Relaxed structures: Ag4Cl2IBr

The Cl and I atoms of Ag4Cl2IBr were arranged in different patterns on the sites that they share. All patterns used one cell of 16 atoms with 6 of these sites, and the atoms and the lattice relaxed.

Ag4Cl2IBr (C2), relaxed in HSE06 (VASP):
{"group": "C2", "cell": {"a": 8.828, "b": 12.532, "c": 6.243, "beta": 134.99}, "sites": [["Ag", "4c", 0.2304, 0.3778, 0.9742], ["Ag", "4c", 0.2439, 0.1222, 0.5138], ["Br", "2a", 0, 0.0001, 0], ["Cl", "2a", 0, 0.5, 0], ["Cl", "2b", 0, 0.25, 0.5], ["I", "2b", 0, 0.75, 0.5]]}

Ag4Cl2IBr (C2), relaxed in PBEsol (VASP):
{"group": "C2", "cell": {"a": 8.581, "b": 12.238, "c": 6.069, "beta": 134.99}, "sites": [["Ag", "4c", 0.2289, 0.378, 0.4853], ["Ag", "4c", 0.2436, 0.1221, 0.9724], ["Br", "2a", 0, 0, 0], ["Cl", "2a", 0, 0.5, 0], ["Cl", "2b", 0, 0.25, 0.5], ["I", "2b", 0, 0.75, 0.5]]}

Ag4Cl2IBr (C2), relaxed in r2SCAN (VASP):
{"group": "C2", "cell": {"a": 8.701, "b": 12.526, "c": 6.153, "beta": 134.99}, "sites": [["Ag", "4c", 0.2275, 0.6218, 0.4847], ["Ag", "4c", 0.2433, 0.8782, 0.971], ["Br", "2a", 0, 0, 0], ["Cl", "2a", 0, 0.5001, 0], ["Cl", "2b", 0, 0.7501, 0.5], ["I", "2b", 0, 0.2499, 0.5]]}

Ag4Cl2IBr (Fmm2), relaxed in HSE06 (VASP):
{"group": "Fmm2", "cell": {"a": 8.872, "b": 8.876, "c": 12.418}, "sites": [["Ag", "8c", 0, 0.2438, 0.866], ["Ag", "8d", 0.2437, 0, 0.134], ["Br", "4a", 0, 0, 0], ["Cl", "8b", 0.25, 0.25, 0.25], ["I", "4a", 0, 0, 0.5]]}

Ag4Cl2IBr (Fmm2), relaxed in PBEsol (VASP):
{"group": "Fmm2", "cell": {"a": 8.673, "b": 8.677, "c": 11.985}, "sites": [["Ag", "8c", 0, 0.2437, 0.8649], ["Ag", "8d", 0.2436, 0, 0.1352], ["Br", "4a", 0, 0, 0.9999], ["Cl", "8b", 0.25, 0.25, 0.25], ["I", "4a", 0, 0, 0.5]]}

Ag4Cl2IBr (Fmm2), relaxed in r2SCAN (VASP):
{"group": "Fmm2", "cell": {"a": 8.899, "b": 8.902, "c": 11.966}, "sites": [["Ag", "8c", 0, 0.2429, 0.8639], ["Ag", "8d", 0.2434, 0, 0.1361], ["Br", "4a", 0, 0, 0.0002], ["Cl", "8b", 0.25, 0.25, 0.25], ["I", "4a", 0, 0, 0.4998]]}

Ag4Cl2IBr (Aem2), relaxed in PBEsol (VASP):
{"group": "Aem2", "cell": {"a": 8.621, "b": 8.675, "c": 12.014}, "sites": [["Ag", "4c", 0.0041, 0.25, 0.108], ["Ag", "4c", 0.4911, 0.25, 0.148], ["Ag", "8d", 0.2423, 0.008, 0.3712], ["Br", "4c", 0.235, 0.25, 0.7504], ["Cl", "4a", 0, 0, 0.4976], ["Cl", "4c", 0.2314, 0.25, 0.2496], ["I", "4b", 0.5, 0, 0.004]]}

Ag4Cl2IBr (Aem2), relaxed in r2SCAN (VASP):
{"group": "Aem2", "cell": {"a": 8.827, "b": 8.927, "c": 11.966}, "sites": [["Ag", "4c", 0.0056, 0.25, 0.1038], ["Ag", "4c", 0.493, 0.25, 0.1526], ["Ag", "8d", 0.2436, 0.0083, 0.3702], ["Br", "4c", 0.2317, 0.25, 0.751], ["Cl", "4a", 0, 0, 0.4966], ["Cl", "4c", 0.2305, 0.25, 0.2496], ["I", "4b", 0.5, 0, 0.006]]}

Ag4Cl2IBr (Ama2), relaxed in PBEsol (VASP):
{"group": "Ama2", "cell": {"a": 8.653, "b": 8.626, "c": 12.101}, "sites": [["Ag", "4b", 0.25, 0.0045, 0.3805], ["Ag", "4b", 0.25, 0.4901, 0.3629], ["Ag", "8c", 0.0074, 0.2651, 0.1284], ["Br", "4b", 0.25, 0.2535, 0.7498], ["Cl", "4a", 0, 0, 0.4982], ["Cl", "4b", 0.25, 0.2425, 0.2498], ["I", "4a", 0, 0, 0.002]]}

Ag4Cl2IBr (Ama2), relaxed in r2SCAN (VASP):
{"group": "Ama2", "cell": {"a": 8.83, "b": 8.776, "c": 12.259}, "sites": [["Ag", "4b", 0.25, 0.0009, 0.3834], ["Ag", "4b", 0.25, 0.4866, 0.3601], ["Ag", "8c", 0.0082, 0.2637, 0.129], ["Br", "4b", 0.25, 0.2526, 0.7493], ["Cl", "4a", 0, 0, 0.4996], ["Cl", "4b", 0.25, 0.2372, 0.2498], ["I", "4a", 0, 0, 0.9998]]}
